Relaxed structures: Hf3Ta2S6Se4

In Hf3Ta2S6Se4, one Se atom in 12 (site 4 of 4) was replaced by P, As or Bi. All runs used one cell of 45 atoms, in which the atoms and the lattice relaxed.

P substituting for Se (site 4 of 4) in Hf3Ta2S6Se4 (P3m1), 1 in 12, relaxed in PBE+D3(BJ) (VASP):
{"group": "P31m", "cell": {"a": 6.107, "c": 29.358}, "sites": [["Hf", "3c", 0, 0.3254, 0.1991], ["Hf", "3c", 0, 0.3333, 0.3945], ["Hf", "3c", 0, 0.3333, 0.5991], ["P", "1a", 0, 0, 0.1446], ["S", "1a", 0, 0, 0.3449], ["S", "1a", 0, 0, 0.5493], ["S", "1a", 0, 0, 0.7517], ["S", "1a", 0, 0, 0.952], ["S", "2b", "1/3", "2/3", 0.345], ["S", "2b", "1/3", "2/3", 0.5493], ["S", "2b", "1/3", "2/3", 0.7517], ["S", "2b", "1/3", "2/3", 0.9511], ["S", "3c", 0, 0.6613, 0.2494], ["S", "3c", 0, 0.6698, 0.0508], ["Se", "2b", "1/3", "2/3", 0.1415], ["Se", "3c", 0, 0.6667, 0.4522], ["Se", "3c", 0, 0.6667, 0.6565], ["Se", "3c", 0, 0.6668, 0.8567], ["Ta", "3c", 0, 0.3335, 0.8006], ["Ta", "3c", 0, 0.3372, 0.0012]]}

As substituting for Se (site 4 of 4) in Hf3Ta2S6Se4 (P3m1), 1 in 12, relaxed in PBE+D3(BJ) (VASP):
{"group": "P31m", "cell": {"a": 6.108, "c": 29.428}, "sites": [["As", "1a", 0, 0, 0.1406], ["Hf", "3c", 0, 0.329, 0.2005], ["Hf", "3c", 0, 0.3333, 0.3953], ["Hf", "3c", 0, "1/3", 0.5992], ["S", "1a", 0, 0, 0.3457], ["S", "1a", 0, 0, 0.5495], ["S", "1a", 0, 0, 0.7515], ["S", "1a", 0, 0, 0.9515], ["S", "2b", "1/3", "2/3", 0.3458], ["S", "2b", "1/3", "2/3", 0.5495], ["S", "2b", "1/3", "2/3", 0.7514], ["S", "2b", "1/3", "2/3", 0.9502], ["S", "3c", 0, 0.6629, 0.2502], ["S", "3c", 0, 0.6704, 0.0497], ["Se", "2b", "1/3", "2/3", 0.1424], ["Se", "3c", 0, 0.6667, 0.4527], ["Se", "3c", 0, 0.6667, 0.6565], ["Se", "3c", 0, 0.6669, 0.8562], ["Ta", "3c", 0, 0.3336, 0.8002], ["Ta", "3c", 0, 0.3391, 0.0003]]}

Bi substituting for Se (site 4 of 4) in Hf3Ta2S6Se4 (P3m1), 1 in 12, relaxed in PBE+D3(BJ) (VASP):
{"group": "P31m", "cell": {"a": 6.097, "c": 29.846}, "sites": [["Bi", "1a", 0, 0, 0.1319], ["Hf", "3c", 0, 0.3333, 0.3986], ["Hf", "3c", 0, 0.3333, 0.5995], ["Hf", "3c", 0, 0.3372, 0.2072], ["S", "1a", 0, 0, 0.3494], ["S", "1a", 0, 0, 0.5504], ["S", "1a", 0, 0, 0.7496], ["S", "1a", 0, 0, 0.9471], ["S", "2b", "1/3", "2/3", 0.3494], ["S", "2b", "1/3", "2/3", 0.5504], ["S", "2b", "1/3", "2/3", 0.7496], ["S", "2b", "1/3", "2/3", 0.9457], ["S", "3c", 0, 0.6664, 0.2554], ["S", "3c", 0, 0.6689, 0.0442], ["Se", "2b", "1/3", "2/3", 0.1473], ["Se", "3c", 0, 0.6667, 0.6561], ["Se", "3c", 0, 0.6667, 0.4551], ["Se", "3c", 0, 0.6668, 0.8532], ["Ta", "3c", 0, 0.3335, 0.7979], ["Ta", "3c", 0, 0.3389, 0.9951]]}
